Relaxed structures: Cd2Zn2S3Te

In Cd2Zn2S3Te, one Te atom in 4 was replaced by Cl, Se or I. All runs used one cell of 32 atoms, in which the atoms and the lattice relaxed.

Cd2Zn2S3Te (R3m), relaxed in r2SCAN+D3(BJ)-ATM+SOC:
{"group": "R3m", "cell": {"a": 4.053, "c": 40.758}, "sites": [["Cd", "3a", 0, 0, 0.7612], ["Cd", "3a", 0, 0, 0.9914], ["S", "3a", 0, 0, 0.302], ["S", "3a", 0, 0, 0.5624], ["S", "3a", 0, 0, 0.8225], ["Te", "3a", 0, 0, 0.0598], ["Zn", "3a", 0, 0, 0.2452], ["Zn", "3a", 0, 0, 0.5055]]}

Cd2Zn2S3Te (R3m), relaxed in HSE06:
{"group": "R3m", "cell": {"a": 4.094, "c": 40.925}, "sites": [["Cd", "3a", 0, 0, 0.0084], ["Cd", "3a", 0, 0, 0.2395], ["S", "3a", 0, 0, 0.178], ["S", "3a", 0, 0, 0.4375], ["S", "3a", 0, 0, 0.6974], ["Te", "3a", 0, 0, 0.9399], ["Zn", "3a", 0, 0, 0.4948], ["Zn", "3a", 0, 0, 0.7545]]}

Cl substituting for Te in Cd2Zn2S3Te (R3m), 1 in 4, relaxed in r2SCAN:
{"group": "R3m", "cell": {"a": 7.912, "c": 41.846}, "sites": [["Cd", "3a", 0, 0, 0.0225], ["Cd", "3a", 0, 0, 0.2348], ["Cd", "9b", 0.0003, 0.5002, 0.0039], ["Cd", "9b", 0.2068, 0.4136, 0.5723], ["Cl", "3a", 0, 0, 0.9629], ["S", "3a", 0, 0, 0.1754], ["S", "3a", 0, 0, 0.4405], ["S", "3a", 0, 0, 0.6956], ["S", "9b", 0.0012, 0.5006, 0.4366], ["S", "9b", 0.1678, 0.3357, 0.511], ["S", "9b", 0.1764, 0.3527, 0.0327], ["Te", "9b", 0.1732, 0.3464, 0.2694], ["Zn", "3a", 0, 0, 0.4964], ["Zn", "3a", 0, 0, 0.7519], ["Zn", "9b", 0.006, 0.503, 0.4925], ["Zn", "9b", 0.171, 0.3421, 0.0882]]}

Cl substituting for Te in Cd2Zn2S3Te (R3m), 1 in 4, relaxed in PBEsol:
{"group": "R3m", "cell": {"a": 7.846, "c": 41.486}, "sites": [["Cd", "3a", 0, 0, 0.7647], ["Cd", "3a", 0, 0, 0.9778], ["Cd", "9b", 0.0805, 0.5403, 0.7611], ["Cd", "9b", 0.1667, 0.3334, 0.3296], ["Cl", "3a", 0, 0, 0.0375], ["S", "3a", 0, 0, 0.3045], ["S", "3a", 0, 0, 0.5595], ["S", "3a", 0, 0, 0.8243], ["S", "9b", 0.0025, 0.5012, 0.8221], ["S", "9b", 0.0197, 0.5099, 0.3008], ["S", "9b", 0.1672, 0.3343, 0.8967], ["Te", "9b", 0.0158, 0.5079, 0.064], ["Zn", "3a", 0, 0, 0.248], ["Zn", "3a", 0, 0, 0.5034], ["Zn", "9b", 0.0083, 0.5042, 0.2452], ["Zn", "9b", 0.1694, 0.3388, 0.8406]]}

Cl substituting for Te in Cd2Zn2S3Te (R3m), 1 in 4, relaxed in r2SCAN+D3(BJ)-ATM+SOC:
{"group": "R3m", "cell": {"a": 7.873, "c": 41.709}, "sites": [["Cd", "3a", 0, 0, 0.0229], ["Cd", "3a", 0, 0, 0.2347], ["Cd", "9b", 0.0006, 0.5003, 0.0037], ["Cd", "9b", 0.2073, 0.4146, 0.5722], ["Cl", "3a", 0, 0, 0.9632], ["S", "3a", 0, 0, 0.1753], ["S", "3a", 0, 0, 0.4407], ["S", "3a", 0, 0, 0.6955], ["S", "9b", 0.0012, 0.5006, 0.4366], ["S", "9b", 0.1678, 0.3357, 0.5111], ["S", "9b", 0.1768, 0.3536, 0.0328], ["Te", "9b", 0.1734, 0.3468, 0.2694], ["Zn", "3a", 0, 0, 0.4966], ["Zn", "3a", 0, 0, 0.7518], ["Zn", "9b", 0.006, 0.503, 0.4925], ["Zn", "9b", 0.1711, 0.3421, 0.0883]]}

Se substituting for Te in Cd2Zn2S3Te (R3m), 1 in 4, relaxed in r2SCAN:
{"group": "R3m", "cell": {"a": 8.114, "c": 40.643}, "sites": [["Cd", "3a", 0, 0, 0.0037], ["Cd", "3a", 0, 0, 0.2388], ["Cd", "9b", 0.0016, 0.5008, 0.0089], ["Cd", "9b", 0.1718, 0.3436, 0.5738], ["S", "3a", 0, 0, 0.1773], ["S", "3a", 0, 0, 0.4375], ["S", "3a", 0, 0, 0.6979], ["S", "9b", 0.0002, 0.5001, 0.4376], ["S", "9b", 0.0059, 0.5029, 0.6972], ["S", "9b", 0.1673, 0.3346, 0.5118], ["Se", "3a", 0, 0, 0.9385], ["Te", "9b", 0.0003, 0.5002, 0.9403], ["Zn", "3a", 0, 0, 0.4951], ["Zn", "3a", 0, 0, 0.7548], ["Zn", "9b", 0.0011, 0.5006, 0.4948], ["Zn", "9b", 0.0018, 0.5009, 0.7544]]}

Se substituting for Te in Cd2Zn2S3Te (R3m), 1 in 4, relaxed in PBEsol:
{"group": "R3m", "cell": {"a": 8.044, "c": 40.354}, "sites": [["Cd", "3a", 0, 0, 0.0038], ["Cd", "3a", 0, 0, 0.2386], ["Cd", "9b", 0.0017, 0.5009, 0.0089], ["Cd", "9b", 0.1718, 0.3437, 0.5737], ["S", "3a", 0, 0, 0.1774], ["S", "3a", 0, 0, 0.4374], ["S", "3a", 0, 0, 0.6977], ["S", "9b", 0.0003, 0.5001, 0.4376], ["S", "9b", 0.0059, 0.503, 0.6971], ["S", "9b", 0.1672, 0.3345, 0.5118], ["Se", "3a", 0, 0, 0.9386], ["Te", "9b", 0.0003, 0.5002, 0.9403], ["Zn", "3a", 0, 0, 0.4952], ["Zn", "3a", 0, 0, 0.7548], ["Zn", "9b", 0.0012, 0.5006, 0.495], ["Zn", "9b", 0.0016, 0.5008, 0.7545]]}

Se substituting for Te in Cd2Zn2S3Te (R3m), 1 in 4, relaxed in r2SCAN+D3(BJ)-ATM+SOC:
{"group": "R3m", "cell": {"a": 8.073, "c": 40.508}, "sites": [["Cd", "3a", 0, 0, 0.0036], ["Cd", "3a", 0, 0, 0.2387], ["Cd", "9b", 0.0017, 0.5009, 0.0089], ["Cd", "9b", 0.1716, 0.3433, 0.5737], ["S", "3a", 0, 0, 0.1773], ["S", "3a", 0, 0, 0.4374], ["S", "3a", 0, 0, 0.698], ["S", "9b", 0.0002, 0.5001, 0.4376], ["S", "9b", 0.0062, 0.5031, 0.6973], ["S", "9b", 0.1672, 0.3345, 0.5117], ["Se", "3a", 0, 0, 0.9385], ["Te", "9b", 0.0004, 0.5002, 0.9404], ["Zn", "3a", 0, 0, 0.4951], ["Zn", "3a", 0, 0, 0.7549], ["Zn", "9b", 0.0011, 0.5006, 0.4949], ["Zn", "9b", 0.0018, 0.5009, 0.7545]]}

Se substituting for Te in Cd2Zn2S3Te (R3m), 1 in 4, relaxed in HSE06:
{"group": "R3m", "cell": {"a": 8.154, "c": 40.714}, "sites": [["Cd", "3a", 0, 0, 0.7609], ["Cd", "3a", 0, 0, 0.996], ["Cd", "9b", 0.0106, 0.5053, 0.7591], ["Cd", "9b", 0.1674, 0.3347, 0.3246], ["S", "3a", 0, 0, 0.3027], ["S", "3a", 0, 0, 0.5625], ["S", "3a", 0, 0, 0.8223], ["S", "9b", 0.0014, 0.5007, 0.8211], ["S", "9b", 0.1668, 0.3336, 0.8958], ["S", "9b", 0.1692, 0.3384, 0.6367], ["Se", "3a", 0, 0, 0.0614], ["Te", "9b", 0.1669, 0.3337, 0.3933], ["Zn", "3a", 0, 0, 0.2455], ["Zn", "3a", 0, 0, 0.5046], ["Zn", "9b", 0.1673, 0.3346, 0.8383], ["Zn", "9b", 0.1675, 0.335, 0.5792]]}

I substituting for Te in Cd2Zn2S3Te (R3m), 1 in 4, relaxed in r2SCAN:
{"group": "R3m", "cell": {"a": 8.141, "c": 41.494}, "sites": [["Cd", "3a", 0, 0, 0.7638], ["Cd", "3a", 0, 0, 0.983], ["Cd", "9b", 0.003, 0.5015, 0.9917], ["Cd", "9b", 0.174, 0.348, 0.0961], ["I", "3a", 0, 0, 0.0555], ["S", "3a", 0, 0, 0.3018], ["S", "3a", 0, 0, 0.5618], ["S", "3a", 0, 0, 0.8239], ["S", "9b", 0.0023, 0.5011, 0.823], ["S", "9b", 0.0076, 0.5038, 0.3012], ["S", "9b", 0.1668, 0.3335, 0.8961], ["Te", "9b", 0.1691, 0.3382, 0.3938], ["Zn", "3a", 0, 0, 0.2453], ["Zn", "3a", 0, 0, 0.5057], ["Zn", "9b", 0.0001, 0.5, 0.5065], ["Zn", "9b", 0.0024, 0.5012, 0.2447]]}

I substituting for Te in Cd2Zn2S3Te (R3m), 1 in 4, relaxed in PBEsol:
{"group": "R3m", "cell": {"a": 8.08, "c": 41.042}, "sites": [["Cd", "3a", 0, 0, 0.0161], ["Cd", "3a", 0, 0, 0.236], ["Cd", "9b", 0.0161, 0.5081, 0.2374], ["Cd", "9b", 0.1682, 0.3364, 0.3417], ["I", "3a", 0, 0, 0.9437], ["S", "3a", 0, 0, 0.176], ["S", "3a", 0, 0, 0.4381], ["S", "3a", 0, 0, 0.698], ["S", "9b", 0.0003, 0.5002, 0.4371], ["S", "9b", 0.1678, 0.3356, 0.5105], ["S", "9b", 0.1702, 0.3404, 0.0318], ["Te", "9b", 0.0063, 0.5032, 0.9397], ["Zn", "3a", 0, 0, 0.4947], ["Zn", "3a", 0, 0, 0.7549], ["Zn", "9b", 0.0003, 0.5001, 0.4938], ["Zn", "9b", 0.1677, 0.3353, 0.0887]]}

I substituting for Te in Cd2Zn2S3Te (R3m), 1 in 4, relaxed in r2SCAN+D3(BJ)-ATM+SOC:
{"group": "R3m", "cell": {"a": 8.074, "c": 41.482}, "sites": [["Cd", "3a", 0, 0, 0.0184], ["Cd", "3a", 0, 0, 0.236], ["Cd", "9b", 0.0052, 0.5026, 0.2372], ["Cd", "9b", 0.1681, 0.3362, 0.3408], ["I", "3a", 0, 0, 0.9474], ["S", "3a", 0, 0, 0.1759], ["S", "3a", 0, 0, 0.4386], ["S", "3a", 0, 0, 0.698], ["S", "9b", 0.0003, 0.5002, 0.4372], ["S", "9b", 0.1679, 0.3359, 0.5102], ["S", "9b", 0.1718, 0.3435, 0.0324], ["Te", "9b", 0.0033, 0.5017, 0.9392], ["Zn", "3a", 0, 0, 0.4946], ["Zn", "3a", 0, 0, 0.7543], ["Zn", "9b", 0.0002, 0.5001, 0.4933], ["Zn", "9b", 0.1685, 0.337, 0.0886]]}
